Relaxed structures from a DFT study of C on Hf's site in HfO2 (P21/c)

They can include metastable forms and reference structures, such as a clean host or a free molecule. Learned potentials proposed many of the starting structures, and made any amorphous part.

A periodic cell (CHf47O96), relaxed in r2SCAN:
144
Lattice="-4.249 10.3634 -5.2171 -4.249 -10.3634 -5.2171 -6.8419 0 10.4537" pbc="T T T"
O -8.826 -1.44 -7.649
O -6.74 0.968 -7.341
O -6.862 -4.287 -7.036
Hf -10.229 -0.192 -6.79
Hf -8.076 -2.798 -6.332
Hf -8.146 2.431 -6.312
O -6.331 -1.652 -6.058
O -6.341 3.454 -6.045
O -4.575 -8.972 -5.468
O -4.502 -3.916 -5.346
O -4.473 1.236 -5.327
O -9.628 1.263 -5.262
O -4.477 6.393 -5.328
O -9.117 -1.244 -5.082
O -7.232 1.592 -4.579
O -7.291 -3.451 -4.422
O -7.285 6.892 -4.415
Hf -5.6 2.796 -4.156
Hf -5.536 -7.631 -4.121
Hf -5.594 -2.381 -4.119
Hf -10.688 -2.344 -4.14
Hf -5.542 8.061 -4.124
Hf -8.453 -4.964 -3.704
Hf -3.366 -4.963 -3.697
Hf -8.479 0.214 -3.7
Hf -8.467 5.421 -3.693
Hf -3.374 5.402 -3.701
Hf -3.327 0.225 -3.646
O -6.748 -6.058 -3.412
O -11.866 -0.85 -3.394
O -6.766 -0.889 -3.403
O -6.797 4.251 -3.408
O -10.035 -3.837 -2.721
O -4.93 -3.828 -2.733
O -10.044 1.339 -2.697
O -4.936 1.338 -2.736
O -4.937 6.465 -2.746
O -5.066 -8.894 -2.557
O -4.412 -6.45 -2.498
O -9.56 -1.318 -2.479
O -4.454 -1.324 -2.493
O -9.571 3.845 -2.482
O -4.446 3.849 -2.508
O -7.728 -4.292 -1.812
O -2.601 -4.286 -1.819
O -12.857 0.888 -1.775
O -7.703 0.916 -1.844
O -2.62 0.89 -1.808
O -7.727 6.06 -1.814
Hf -6.027 -5.39 -1.545
Hf -11.142 -0.194 -1.515
Hf -6.003 -0.208 -1.528
Hf -6.005 4.971 -1.536
Hf -8.896 -2.786 -1.097
Hf -3.781 -2.795 -1.065
Hf -8.889 2.378 -1.093
Hf -3.784 2.389 -1.084
Hf -8.892 7.572 -1.083
O -7.198 -6.879 -0.781
O -12.296 -1.714 -0.784
O -7.205 -1.699 -0.798
O -2.166 -1.642 -0.778
O -7.196 3.478 -0.794
O -2.106 3.508 -0.801
O -7.207 8.671 -0.783
O -10.506 -3.878 -0.099
O -5.371 -3.931 -0.111
O -10.479 1.282 -0.092
O -5.367 1.272 -0.123
O -10.47 6.445 -0.106
O -5.363 6.451 -0.126
O -4.869 -6.457 0.104
O -9.997 -6.399 0.118
O -9.986 -1.236 0.129
O -4.908 -1.25 0.121
O -4.885 3.942 0.11
O -9.969 3.951 0.137
O -8.174 -8.626 0.814
O -8.173 -3.471 0.8
O -8.162 1.724 0.804
O -3.058 1.732 0.803
O -8.157 6.927 0.814
O -13.295 -3.369 0.88
Hf -11.525 -2.436 1.028
O -13.262 1.563 0.969
Hf -6.46 -7.566 1.099
Hf -6.449 -2.376 1.089
Hf -6.436 2.824 1.083
Hf -11.453 2.892 1.114
Hf -9.328 -4.972 1.537
Hf -9.325 0.238 1.522
Hf -4.231 0.23 1.522
Hf -9.318 5.456 1.558
O -12.752 -0.507 1.735
O -7.648 -0.884 1.815
O -2.544 -0.851 1.803
O -12.731 4.292 1.824
O -7.622 4.327 1.811
O -7.64 -6.072 1.852
C -13.268 0.659 1.874
O -10.883 -3.856 2.493
O -5.806 -3.858 2.498
O -5.825 1.341 2.483
O -10.895 1.363 2.519
O -10.915 6.542 2.51
O -10.435 -6.532 2.738
O -10.529 -1.348 2.722
O -5.332 -1.34 2.721
O -10.4 3.875 2.736
O -5.306 3.853 2.719
O -10.395 9.052 2.695
O -8.591 -4.33 3.434
O -8.617 0.853 3.427
O -3.525 0.868 3.418
O -8.594 6.065 3.444
Hf -12.021 -5.4 3.717
Hf -6.882 -5.412 3.718
Hf -6.874 -0.214 3.696
Hf -12.003 4.97 3.718
Hf -6.882 4.982 3.68
Hf -11.868 -0.255 3.835
Hf -9.851 -7.997 4.104
Hf -4.653 2.376 4.125
Hf -9.754 -2.843 4.151
Hf -9.751 2.391 4.153
Hf -9.821 7.622 4.164
O -8.074 -1.711 4.418
O -8.043 3.46 4.404
O -8.078 -6.933 4.507
O -6.227 1.271 5.088
O -10.939 9.012 5.217
O -5.755 -1.244 5.323
O -10.867 3.891 5.346
O -10.83 -6.434 5.354
O -10.828 -1.27 5.364
O -9.017 -3.471 6.019
O -9.017 1.728 6.032
Hf -7.307 -2.359 6.313
Hf -7.304 2.818 6.299
Hf -5.091 0.219 6.737
O -8.477 4.333 7.016
O -8.483 -0.881 7.062
O -6.641 1.338 7.674
Hf -7.71 -0.211 8.98

A periodic cell (CHf47O96, charge +2), relaxed in r2SCAN:
144
Lattice="-4.249 10.3634 -5.2171 -4.249 -10.3634 -5.2171 -6.8419 0 10.4537" pbc="T T T"
O -8.397 -0.183 -10.242
O -8.824 -1.456 -7.676
O -6.737 0.967 -7.357
O -6.85 -4.3 -7.032
Hf -10.208 -0.181 -6.781
Hf -8.059 -2.79 -6.329
Hf -8.124 2.441 -6.301
O -6.318 -1.658 -6.072
O -6.322 3.476 -6.048
O -4.535 -9.137 -5.356
O -4.425 6.574 -5.351
O -4.476 -3.969 -5.336
O -9.599 1.258 -5.259
O -4.462 1.254 -5.341
O -9.092 -1.247 -5.09
O -7.207 1.602 -4.581
O -7.269 -3.456 -4.427
O -7.289 6.917 -4.372
Hf -5.588 2.825 -4.164
Hf -5.578 -2.391 -4.121
Hf -10.672 -2.34 -4.137
Hf -5.647 8.021 -4.056
Hf -5.591 -7.573 -4.036
Hf -3.351 -4.987 -3.688
Hf -8.457 -4.942 -3.704
Hf -8.448 0.213 -3.702
Hf -3.37 0.242 -3.697
Hf -8.475 5.395 -3.672
Hf -3.351 5.432 -3.695
O -6.745 -6.04 -3.394
O -11.868 -0.868 -3.369
O -6.729 -0.896 -3.401
O -6.785 4.26 -3.401
O -4.941 6.449 -2.755
O -10.019 -3.84 -2.715
O -4.9 -3.814 -2.72
O -10.017 1.332 -2.693
O -4.939 1.35 -2.747
O -5.059 -8.874 -2.55
O -4.417 -6.424 -2.472
O -9.539 -1.316 -2.484
O -4.402 -1.314 -2.48
O -9.545 3.845 -2.483
O -4.421 3.856 -2.51
O -7.708 -4.272 -1.813
O -2.579 -4.274 -1.812
O -12.82 0.905 -1.776
O -7.678 0.915 -1.848
O -2.645 0.889 -1.835
O -7.715 6.066 -1.806
Hf -6.019 -5.369 -1.509
Hf -11.102 -0.186 -1.511
Hf -5.981 -0.205 -1.526
Hf -5.994 4.97 -1.528
Hf -8.871 -2.774 -1.093
Hf -3.759 -2.785 -1.077
Hf -8.864 2.37 -1.091
Hf -3.792 2.404 -1.083
Hf -8.87 7.582 -1.074
O -7.182 -6.875 -0.768
O -12.28 -1.698 -0.777
O -7.179 -1.687 -0.783
O -1.962 -1.732 -0.764
O -2.035 3.428 -0.81
O -7.179 3.48 -0.785
O -7.19 8.685 -0.767
O -12.304 3.435 -0.711
O -10.487 -3.87 -0.096
O -5.318 -3.921 -0.111
O -10.459 1.287 -0.085
O -5.355 1.273 -0.121
O -10.445 6.443 -0.115
O -5.346 6.454 -0.123
O -4.857 -6.461 0.117
O -9.976 -6.399 0.124
O -4.86 -1.252 0.122
O -9.965 -1.229 0.132
O -9.954 3.944 0.127
O -4.857 3.942 0.109
O -8.159 -8.644 0.824
O -8.144 -3.471 0.801
O -8.14 1.719 0.806
O -3.055 1.736 0.811
O -8.136 6.919 0.82
O -13.289 -3.314 0.863
Hf -11.48 -2.424 1.041
O -13.237 1.588 0.966
Hf -6.442 -7.578 1.107
Hf -6.429 -2.362 1.101
Hf -6.417 2.814 1.087
Hf -11.421 2.883 1.133
Hf -9.3 -4.966 1.538
Hf -9.3 0.239 1.533
Hf -4.238 0.243 1.537
Hf -9.284 5.416 1.506
O -12.719 -0.489 1.72
O -7.629 -0.881 1.829
O -2.571 -0.864 1.826
O -12.705 4.291 1.84
O -7.587 4.313 1.822
O -7.621 -6.083 1.857
C -13.255 0.669 1.861
O -10.866 -3.858 2.494
O -5.793 -3.861 2.495
O -5.816 1.34 2.504
O -10.874 1.368 2.522
O -10.853 6.496 2.479
O -10.512 -1.348 2.724
O -5.322 -1.335 2.743
O -10.37 3.872 2.729
O -5.272 3.85 2.726
O -10.4 -6.539 2.753
O -10.428 9.009 2.809
O -8.57 -4.336 3.431
O -8.604 0.856 3.443
O -3.501 0.877 3.424
O -8.543 6.047 3.425
Hf -12.005 -5.418 3.711
Hf -6.851 -5.398 3.706
Hf -6.869 -0.219 3.722
Hf -11.98 4.996 3.706
Hf -6.808 4.955 3.688
Hf -11.864 -0.254 3.82
Hf -9.756 -7.965 4.113
Hf -9.725 2.4 4.149
Hf -4.631 2.365 4.139
Hf -9.664 7.503 4.076
Hf -9.738 -2.858 4.154
O -8.053 -1.737 4.415
O -8.02 3.47 4.41
O -6.216 1.272 5.117
O -10.865 3.979 5.332
O -10.82 -6.534 5.382
O -10.832 -1.272 5.354
O -5.749 -1.249 5.376
O -9 -3.495 6.019
O -9.019 1.753 6.044
Hf -7.298 -2.392 6.31
Hf -7.292 2.823 6.301
Hf -5.07 0.222 6.763
O -8.501 -0.885 6.996
O -8.453 4.358 7.009
O -6.641 1.345 7.72
Hf -7.799 -0.183 8.826

A periodic cell (CHf47O96, charge -2), relaxed in r2SCAN:
144
Lattice="-4.249 10.3634 -5.2171 -4.249 -10.3634 -5.2171 -6.8419 0 10.4537" pbc="T T T"
C -7.03 1.77 -8.273
O -8.849 -1.45 -7.63
O -6.691 1.015 -7.259
O -6.838 -4.273 -7.06
Hf -10.246 -0.204 -6.759
Hf -8.136 2.439 -6.384
Hf -8.057 -2.797 -6.33
O -6.369 -1.64 -5.978
O -6.346 3.487 -6.036
O -4.567 -8.979 -5.44
O -4.476 1.221 -5.362
O -4.486 -3.935 -5.332
O -4.497 6.374 -5.331
O -9.629 1.247 -5.249
O -9.124 -1.257 -5.063
O -7.257 1.625 -4.547
O -7.279 -3.477 -4.426
O -7.28 6.882 -4.418
Hf -5.596 2.763 -4.177
Hf -5.529 -7.626 -4.092
Hf -10.682 -2.354 -4.126
Hf -5.589 -2.361 -4.127
Hf -5.536 8.05 -4.118
Hf -8.452 -4.965 -3.706
Hf -3.361 -4.955 -3.686
Hf -8.477 0.222 -3.701
Hf -3.35 0.203 -3.69
Hf -8.451 5.402 -3.696
Hf -3.366 5.378 -3.717
O -6.774 -6.069 -3.398
O -11.857 -0.853 -3.384
O -6.777 -0.901 -3.375
O -6.779 4.245 -3.407
O -4.919 6.445 -2.756
O -10.037 -3.847 -2.738
O -4.923 -3.806 -2.722
O -10.037 1.331 -2.686
O -4.933 1.317 -2.749
O -5.265 -8.879 -2.509
O -4.477 -6.377 -2.474
O -9.56 -1.33 -2.468
O -4.447 -1.317 -2.491
O -9.554 3.833 -2.481
O -4.439 3.825 -2.503
O -7.732 -4.282 -1.818
O -2.587 -4.281 -1.818
O -7.696 0.909 -1.838
O -2.612 0.894 -1.828
O -7.71 6.049 -1.815
O -12.853 0.875 -1.73
Hf -6.043 -5.382 -1.523
Hf -11.139 -0.22 -1.486
Hf -6.003 -0.22 -1.522
Hf -5.988 4.954 -1.541
Hf -8.912 -2.801 -1.085
Hf -3.776 -2.798 -1.069
Hf -8.882 2.364 -1.087
Hf -3.767 2.374 -1.087
Hf -8.884 7.552 -1.078
O -7.206 -6.887 -0.77
O -12.279 -1.752 -0.813
O -7.201 -1.707 -0.785
O -2.17 -1.634 -0.772
O -7.188 3.47 -0.798
O -2.104 3.516 -0.777
O -7.211 8.653 -0.766
O -12.292 3.424 -0.728
O -10.423 -3.966 -0.134
O -5.36 -3.925 -0.107
O -10.462 1.269 -0.091
O -5.359 1.266 -0.13
O -10.455 6.43 -0.104
O -5.354 6.445 -0.136
O -4.88 -6.449 0.114
O -9.98 -1.258 0.131
O -4.897 -1.254 0.123
O -9.944 3.937 0.128
O -4.882 3.936 0.114
O -9.992 -6.455 0.151
O -8.163 -8.634 0.837
O -8.149 -3.477 0.816
O -8.144 1.709 0.798
O -3.058 1.723 0.802
O -8.143 6.904 0.812
Hf -6.439 -7.575 1.103
Hf -11.571 -2.399 1.086
Hf -6.434 -2.386 1.092
O -13.222 1.671 1.066
Hf -6.431 2.811 1.083
Hf -11.424 2.868 1.113
Hf -9.328 -4.971 1.532
Hf -9.307 0.198 1.535
Hf -4.221 0.223 1.527
Hf -9.303 5.436 1.556
O -7.627 -6.074 1.844
O -7.592 -0.873 1.808
O -2.55 -0.867 1.81
O -12.699 4.312 1.813
O -7.613 4.302 1.807
O -12.585 -1.007 1.905
O -10.878 -3.863 2.506
O -5.786 -3.873 2.499
O -10.843 1.345 2.501
O -5.814 1.337 2.482
O -10.892 6.536 2.515
O -5.31 -1.364 2.728
O -5.304 3.842 2.736
O -10.389 3.851 2.733
O -10.391 9.054 2.699
O -10.423 -6.537 2.766
O -10.265 -1.345 2.782
O -8.57 -4.335 3.43
O -8.553 0.867 3.421
O -8.575 6.043 3.412
O -3.571 0.82 3.453
Hf -11.911 -0.337 3.633
Hf -12.009 -5.403 3.726
Hf -6.87 -5.419 3.709
Hf -6.847 -0.224 3.7
Hf -11.987 4.96 3.715
Hf -6.873 4.958 3.698
Hf -9.83 -7.993 4.147
Hf -4.653 2.364 4.144
Hf -9.729 -2.835 4.162
Hf -9.755 2.342 4.152
Hf -9.802 7.593 4.173
O -8.017 -1.73 4.434
O -8.047 3.457 4.43
O -6.216 1.249 5.105
O -10.939 8.979 5.211
O -5.717 -1.253 5.34
O -10.853 3.872 5.338
O -10.814 -6.44 5.378
O -10.833 -1.303 5.352
O -8.994 -3.473 6.037
O -9.002 1.689 6.02
O -9.008 6.836 5.994
Hf -7.288 -2.359 6.325
Hf -7.304 2.799 6.316
Hf -5.081 0.213 6.756
O -8.48 -0.891 7.061
O -8.483 4.277 7.054
O -6.628 1.333 7.697
Hf -7.706 -0.212 8.981

A periodic cell (CHf47O96, charge -4), relaxed in r2SCAN:
144
Lattice="-4.249 10.3634 -5.2171 -4.249 -10.3634 -5.2171 -6.8419 0 10.4537" pbc="T T T"
O -8.836 -1.466 -7.636
O -6.637 1.008 -7.169
O -6.831 -4.282 -7.048
Hf -10.195 -0.183 -6.767
Hf -8 2.416 -6.472
Hf -8.046 -2.804 -6.325
O -6.357 -1.671 -5.992
O -6.356 3.611 -5.935
O -4.649 -8.973 -5.477
O -4.484 -3.921 -5.335
O -9.62 1.235 -5.26
O -4.452 1.252 -5.335
O -4.488 6.383 -5.338
O -9.099 -1.26 -5.064
O -7.237 1.648 -4.517
O -7.278 -3.472 -4.411
O -7.276 6.892 -4.411
Hf -5.584 2.793 -4.164
Hf -5.51 -7.624 -4.1
Hf -10.676 -2.356 -4.133
Hf -5.577 -2.352 -4.131
Hf -5.523 8.052 -4.126
Hf -8.442 -4.969 -3.693
Hf -3.34 -4.936 -3.697
Hf -8.463 0.247 -3.71
Hf -3.353 0.22 -3.697
Hf -8.45 5.401 -3.694
Hf -3.351 5.383 -3.712
O -6.771 -6.074 -3.394
O -11.841 -0.857 -3.396
O -6.765 -0.884 -3.385
O -6.779 4.255 -3.364
O -4.915 6.444 -2.756
O -10.03 -3.847 -2.732
O -4.935 -3.792 -2.718
O -10.033 1.339 -2.687
O -4.937 1.327 -2.733
O -5.164 -8.89 -2.564
O -4.465 -6.364 -2.498
O -9.546 -1.333 -2.471
O -4.443 -1.307 -2.492
O -9.544 3.837 -2.474
O -4.436 3.827 -2.488
O -7.724 -4.298 -1.803
O -2.599 -4.254 -1.818
O -12.836 0.849 -1.752
O -7.71 0.905 -1.817
O -2.626 0.886 -1.822
O -7.705 6.053 -1.799
Hf -6.012 -5.392 -1.52
Hf -11.116 -0.227 -1.485
Hf -6.01 -0.208 -1.521
Hf -5.992 4.951 -1.527
Hf -8.901 -2.809 -1.08
Hf -3.78 -2.788 -1.071
Hf -3.764 2.374 -1.078
Hf -8.874 7.551 -1.067
Hf -8.917 2.378 -1.045
O -7.193 -6.89 -0.782
O -12.254 -1.769 -0.825
O -7.187 -1.717 -0.789
O -2.169 -1.632 -0.774
O -12.295 3.413 -0.761
O -7.185 3.464 -0.782
O -2.11 3.523 -0.782
O -7.187 8.653 -0.776
O -10.412 -3.975 -0.124
O -5.358 -3.911 -0.108
O -10.458 1.231 -0.084
O -5.358 1.267 -0.122
O -10.463 6.441 -0.097
O -5.348 6.442 -0.127
O -4.882 -6.418 0.118
O -9.954 -1.278 0.127
O -4.892 -1.244 0.128
O -9.941 3.936 0.135
O -4.88 3.936 0.124
O -9.97 -6.459 0.156
O -8.142 -8.632 0.831
O -8.142 -3.474 0.83
O -8.128 1.703 0.811
O -3.062 1.735 0.814
O -8.144 6.891 0.821
O -13.383 1.701 0.921
Hf -6.401 -7.569 1.086
Hf -11.539 -2.404 1.091
Hf -6.422 -2.387 1.102
Hf -6.43 2.809 1.091
Hf -11.64 2.771 1.197
Hf -9.302 0.194 1.539
Hf -4.204 0.224 1.532
Hf -9.341 5.393 1.547
Hf -9.31 -4.988 1.555
O -12.611 4.552 1.708
O -7.602 -6.07 1.843
O -7.565 -0.87 1.811
O -2.527 -0.855 1.801
O -7.611 4.3 1.813
O -12.55 -0.991 1.867
C -13.421 2.109 2.319
O -10.874 -3.871 2.511
O -5.773 -3.866 2.505
O -10.778 1.286 2.518
O -5.789 1.338 2.493
O -10.867 6.566 2.518
O -5.284 -1.358 2.733
O -5.3 3.844 2.743
O -10.379 9.058 2.698
O -10.414 -6.542 2.77
O -10.244 -1.359 2.766
O -10.408 3.846 2.779
O -3.529 0.832 3.446
O -8.517 0.875 3.435
O -8.581 6.025 3.424
O -8.572 -4.338 3.458
Hf -11.961 -0.295 3.614
Hf -11.984 -5.413 3.73
Hf -6.833 -0.22 3.703
Hf -11.987 4.975 3.697
Hf -6.877 4.959 3.703
Hf -6.868 -5.449 3.754
Hf -4.634 2.365 4.147
Hf -9.799 -8.043 4.209
Hf -9.729 -2.81 4.158
Hf -9.754 2.348 4.15
Hf -9.783 7.59 4.163
O -7.997 -1.727 4.423
O -8.024 3.449 4.438
O -6.194 1.251 5.111
O -10.932 8.978 5.198
O -10.841 -1.273 5.348
O -5.704 -1.25 5.341
O -10.82 -6.425 5.369
O -10.82 3.885 5.365
O -8.984 1.698 6.037
O -9 6.851 6.005
O -9.038 -3.372 6.056
Hf -7.286 -2.347 6.328
Hf -7.285 2.797 6.332
Hf -5.063 0.218 6.759
O -8.468 -0.862 7.053
O -8.469 4.285 7.054
O -6.615 1.321 7.698
Hf -7.706 -0.207 8.977

A periodic cell (CHf47O96, charge -3, atomic moments summing to 0.7 μB), relaxed in r2SCAN:
144
Lattice="-4.249 10.3634 -5.2171 -4.249 -10.3634 -5.2171 -6.8419 0 10.4537" pbc="T T T"
C -6.8 1.943 -8.222
O -8.844 -1.463 -7.631
O -6.686 0.968 -7.233
O -6.833 -4.283 -7.047
Hf -10.216 -0.195 -6.764
Hf -8.047 2.421 -6.439
Hf -8.054 -2.805 -6.324
O -6.366 -1.666 -5.981
O -6.335 3.544 -5.993
O -4.6 -8.981 -5.453
O -4.488 -3.931 -5.331
O -9.611 1.242 -5.262
O -4.465 1.236 -5.345
O -4.493 6.385 -5.33
O -9.11 -1.26 -5.062
O -7.239 1.636 -4.536
O -7.283 -3.475 -4.413
O -7.279 6.889 -4.411
Hf -5.584 2.778 -4.17
Hf -5.515 -7.63 -4.094
Hf -10.679 -2.357 -4.129
Hf -5.585 -2.357 -4.127
Hf -5.527 8.051 -4.12
Hf -8.448 -4.973 -3.696
Hf -3.357 -4.941 -3.691
Hf -8.467 0.234 -3.708
Hf -3.352 0.208 -3.693
Hf -8.451 5.4 -3.695
Hf -3.355 5.381 -3.709
O -6.768 -6.074 -3.396
O -11.849 -0.859 -3.392
O -6.768 -0.889 -3.381
O -6.776 4.252 -3.39
O -4.917 6.444 -2.753
O -10.035 -3.849 -2.734
O -4.933 -3.801 -2.716
O -10.034 1.333 -2.691
O -4.934 1.321 -2.738
O -5.204 -8.888 -2.539
O -4.466 -6.374 -2.485
O -9.552 -1.333 -2.469
O -4.445 -1.314 -2.489
O -9.55 3.835 -2.473
O -4.437 3.821 -2.493
O -7.73 -4.298 -1.806
O -2.598 -4.266 -1.814
O -7.705 0.904 -1.826
O -2.616 0.885 -1.821
O -7.71 6.048 -1.805
O -12.842 0.861 -1.749
Hf -6.025 -5.392 -1.521
Hf -11.126 -0.226 -1.486
Hf -6.007 -0.216 -1.519
Hf -5.991 4.95 -1.534
Hf -8.906 -2.808 -1.082
Hf -3.781 -2.792 -1.066
Hf -8.903 2.367 -1.064
Hf -3.763 2.371 -1.08
Hf -8.88 7.55 -1.072
O -7.198 -6.892 -0.779
O -12.265 -1.764 -0.819
O -7.192 -1.718 -0.788
O -2.17 -1.635 -0.771
O -7.19 3.466 -0.788
O -2.101 3.512 -0.779
O -7.198 8.649 -0.773
O -12.3 3.414 -0.745
O -10.417 -3.975 -0.128
O -5.361 -3.921 -0.106
O -10.461 1.247 -0.089
O -5.358 1.264 -0.124
O -10.46 6.428 -0.099
O -5.353 6.438 -0.129
O -4.873 -6.436 0.112
O -9.966 -1.27 0.129
O -4.896 -1.25 0.128
O -9.968 3.921 0.147
O -4.881 3.932 0.119
O -9.981 -6.461 0.153
O -8.149 -8.638 0.83
O -8.148 -3.476 0.826
O -8.138 1.704 0.806
O -3.058 1.725 0.81
O -8.147 6.895 0.818
O -13.26 1.637 0.959
Hf -6.414 -7.575 1.088
Hf -11.546 -2.41 1.088
Hf -6.431 -2.386 1.1
Hf -6.432 2.806 1.087
Hf -11.545 2.831 1.154
Hf -9.317 -4.985 1.545
Hf -9.315 0.199 1.539
Hf -4.213 0.222 1.532
Hf -9.325 5.411 1.552
O -7.611 -6.076 1.841
O -7.585 -0.87 1.809
O -2.538 -0.861 1.805
O -7.615 4.298 1.81
O -12.653 4.456 1.755
O -12.572 -1.022 1.885
O -10.874 -3.872 2.512
O -5.782 -3.871 2.504
O -10.834 1.316 2.509
O -5.803 1.335 2.49
O -10.88 6.55 2.517
O -5.301 -1.361 2.732
O -5.304 3.841 2.74
O -10.385 9.052 2.7
O -10.415 -6.546 2.769
O -10.259 -1.35 2.775
O -10.411 3.846 2.762
O -8.574 -4.34 3.448
O -3.547 0.824 3.448
O -8.546 0.871 3.427
O -8.582 6.03 3.418
Hf -11.956 -0.32 3.616
Hf -11.994 -5.413 3.73
Hf -6.873 -5.437 3.733
Hf -6.846 -0.222 3.7
Hf -11.986 4.981 3.711
Hf -6.877 4.956 3.701
Hf -4.643 2.361 4.145
Hf -9.817 -8.029 4.173
Hf -9.733 -2.819 4.161
Hf -9.762 2.345 4.153
Hf -9.788 7.59 4.169
O -8.009 -1.73 4.428
O -8.038 3.45 4.434
O -6.207 1.247 5.108
O -10.934 8.976 5.205
O -5.713 -1.256 5.34
O -10.81 -6.438 5.376
O -10.842 -1.288 5.351
O -10.831 3.886 5.356
O -9.021 -3.418 6.049
O -8.996 1.693 6.032
O -9 6.838 5.999
Hf -7.289 -2.354 6.327
Hf -7.296 2.795 6.324
Hf -5.07 0.212 6.756
O -8.473 -0.877 7.059
O -8.472 4.281 7.056
O -6.622 1.323 7.7
Hf -7.705 -0.215 8.982

A periodic cell (CHf47O96, charge -1, atomic moments summing to 0.7 μB), relaxed in r2SCAN:
144
Lattice="-4.249 10.3634 -5.2171 -4.249 -10.3634 -5.2171 -6.8419 0 10.4537" pbc="T T T"
O -8.836 -1.458 -7.642
O -6.727 0.987 -7.338
O -6.858 -4.296 -7.033
Hf -10.226 -0.201 -6.786
Hf -8.065 -2.804 -6.327
Hf -8.102 2.375 -6.346
O -6.33 -1.663 -6.058
O -6.336 3.464 -6.03
O -4.589 -8.984 -5.461
O -4.499 -3.922 -5.339
O -4.468 1.245 -5.336
O -9.612 1.253 -5.267
O -4.481 6.386 -5.327
O -9.116 -1.253 -5.074
O -7.224 1.587 -4.57
O -7.286 -3.458 -4.418
O -7.282 6.884 -4.414
Hf -5.593 2.792 -4.156
Hf -5.532 -7.639 -4.117
Hf -10.686 -2.355 -4.136
Hf -5.586 -2.375 -4.128
Hf -5.54 8.052 -4.124
Hf -8.445 -4.968 -3.693
Hf -3.361 -4.966 -3.694
Hf -8.478 0.212 -3.698
Hf -3.333 0.217 -3.662
Hf -8.465 5.407 -3.695
Hf -3.366 5.398 -3.699
O -6.743 -6.065 -3.405
O -11.859 -0.861 -3.392
O -6.767 -0.895 -3.399
O -6.792 4.244 -3.399
O -10.032 -3.843 -2.715
O -4.927 -3.835 -2.73
O -10.039 1.336 -2.7
O -4.936 1.328 -2.739
O -4.933 6.453 -2.746
O -5.092 -8.903 -2.56
O -4.401 -6.468 -2.493
O -9.557 -1.325 -2.471
O -4.454 -1.331 -2.491
O -9.568 3.842 -2.479
O -4.443 3.837 -2.502
O -7.724 -4.301 -1.801
O -2.599 -4.287 -1.816
O -12.841 0.879 -1.787
O -7.701 0.913 -1.84
O -2.623 0.882 -1.809
O -7.721 6.053 -1.811
Hf -6.012 -5.405 -1.538
Hf -11.131 -0.201 -1.507
Hf -6.006 -0.215 -1.525
Hf -6 4.964 -1.532
Hf -8.906 -2.799 -1.08
Hf -3.781 -2.801 -1.065
Hf -8.891 2.378 -1.082
Hf -3.78 2.379 -1.082
Hf -8.89 7.56 -1.079
O -7.194 -6.887 -0.782
O -12.298 -1.716 -0.786
O -7.207 -1.703 -0.791
O -2.172 -1.645 -0.775
O -7.192 3.476 -0.786
O -2.106 3.503 -0.797
O -7.205 8.66 -0.779
O -10.509 -3.879 -0.088
O -5.368 -3.935 -0.11
O -10.454 1.27 -0.097
O -5.366 1.265 -0.123
O -10.469 6.438 -0.104
O -5.359 6.444 -0.121
O -4.863 -6.463 0.107
O -9.991 -6.407 0.133
O -4.907 -1.256 0.124
O -9.986 -1.244 0.139
O -9.972 3.937 0.14
O -4.88 3.937 0.118
O -8.161 -8.634 0.814
O -8.168 -3.476 0.809
O -8.148 1.717 0.809
O -3.061 1.727 0.807
O -8.155 6.911 0.817
O -13.298 -3.384 0.873
O -13.188 1.572 0.913
Hf -6.447 -7.563 1.096
Hf -11.57 -2.363 1.068
Hf -6.447 -2.382 1.094
Hf -6.434 2.822 1.092
Hf -11.487 2.851 1.128
Hf -9.342 -4.963 1.548
Hf -9.321 0.233 1.533
Hf -4.229 0.224 1.525
Hf -9.325 5.434 1.559
O -7.638 -6.069 1.847
O -7.636 -0.887 1.821
O -2.545 -0.859 1.804
O -12.651 -0.534 1.753
C -13.5 0.556 1.772
O -12.727 4.297 1.829
O -7.62 4.319 1.821
O -5.797 -3.862 2.5
O -10.896 -3.835 2.502
O -5.816 1.337 2.488
O -10.847 1.374 2.526
O -10.911 6.538 2.512
O -10.483 -1.333 2.748
O -5.323 -1.348 2.725
O -10.403 3.874 2.748
O -5.304 3.851 2.731
O -10.393 9.046 2.695
O -10.429 -6.536 2.758
O -8.596 -4.323 3.439
O -8.586 0.86 3.433
O -3.526 0.856 3.424
O -8.596 6.055 3.445
Hf -12.008 -5.41 3.724
Hf -6.889 -5.42 3.722
Hf -6.866 -0.22 3.702
Hf -11.998 4.963 3.722
Hf -6.88 4.986 3.699
Hf -11.915 -0.215 3.772
Hf -4.648 2.371 4.133
Hf -9.825 -8.031 4.157
Hf -9.766 -2.825 4.155
Hf -9.741 2.386 4.155
Hf -9.818 7.611 4.163
O -8.064 -1.715 4.424
O -8.034 3.461 4.421
O -8.072 -6.929 4.499
O -6.218 1.265 5.098
O -10.944 8.996 5.208
O -5.745 -1.251 5.327
O -10.832 -6.439 5.365
O -10.84 -1.264 5.364
O -10.855 3.89 5.355
O -9.018 -3.467 6.027
O -9.008 1.719 6.039
Hf -7.305 -2.363 6.315
Hf -7.293 2.811 6.318
Hf -5.083 0.216 6.742
O -8.471 4.324 7.025
O -8.482 -0.886 7.062
O -6.631 1.328 7.689
Hf -7.712 -0.216 8.98
